Computed properties of Mg2ScMoO6 (C2/m)

This crystal was derived from Ca2ScMoO6 (C2/m) by replacing Ca by Mg.

The geometry is from r2SCAN (our DFT code, 500 eV cutoff) under symmetry constraints. Values from the hybrid HSE06 (our DFT code) and PBEsol (our DFT code) follow a separate relaxation.

Computing times, on virtual CPUs of a shared AMD EPYC server
Method | k-points | One run
r2SCAN (our DFT code) | 7×7×7 | 2 min on 1 CPU
PBEsol (our DFT code) | 7×7×7 | 67 s on 1 CPU
OFR2 (VASP) | 7×7×7 | not given
r2SCAN+SOC (VASP) | 7×7×7 | not given
r2SCAN+D3(BJ) (our DFT code) | 7×7×7 | 78 s on 1 CPU
HSE06 (our DFT code) | 7×7×7 | 77 s on 8 CPUs
PBEsol+DMFT (w2dynamics) | 8×8×8 | not given
One run is the wall time to compute the 10-atom cell from scratch, at fixed geometry with those k-points, plus any analysis of its bands, orbitals and charges, which differs between methods. DMFT's k-points and times are for primitive cells, which can have fewer atoms, and one run covers its bands and all the iterations of its loop.

The density of states is a broadened average over interpolated bands, and can be 20% or more from the value at the Fermi level itself. Bulk Mg2ScMoO6 was computed with parallel spins. At its relaxed geometry under PBEsol, the lower of two antiparallel starts ends within 15 meV per magnetic atom, so the true order is left open.

The crystal is monoclinic (C2/m). Its primitive cell in POSCAR format:
Mg2ScMoO6
1.0
4.6054 -2.782 0.1456
4.6054 2.782 0.1456
-2.9893 0 4.2079
O Mg Sc Mo
6 2 1 1
Direct
0.2715 0.2715 0.4352
0.7285 0.7285 0.5648
0.8314 0.3389 0.8302
0.1686 0.6611 0.1698
0.6611 0.1686 0.1698
0.3389 0.8314 0.8302
0.2521 0.2521 0.8089
0.7479 0.7479 0.1911
0 0 0
0.5 0.5 0.5

At 0 K, r2SCAN finds it unstable, with imaginary vibration at the zone centre (down to 60i cm⁻¹), though PBEsol finds no imaginary vibration at the zone centre.

Band gap (eV): r2SCAN gives 0.15, HSE06 gives 1.58, PBEsol gives 0.00
Formation energy (eV/atom): r2SCAN gives −2.770, HSE06 gives −2.614, PBEsol gives −2.594
Spin moment per atom (μB): r2SCAN gives 0.10, HSE06 gives 0.10, PBEsol gives 0.10
Volume per atom (Å³): r2SCAN gives 11.02, HSE06 gives 10.96, PBEsol gives 10.91
Bulk modulus (GPa): PBEsol gives 179
Density of states at E_F (states/eV per atom): PBEsol gives 0.29

The r2SCAN gap is so narrow that the bands may be crossed or inverted. Dynamical mean-field theory (PBEsol+DMFT in w2dynamics; U = 3.7 eV and J = 0.53 eV on Mo d; a static U of 8 eV on O p) describes the paramagnet at 600 K. Such results depend on U and J, and some true Mott insulators stay metals. The paramagnet is a bad metal, in which d electrons of Mo scatter too strongly to form quasiparticles, so it has no mass enhancement. It has unscreened d moments of up to 0.9 μB.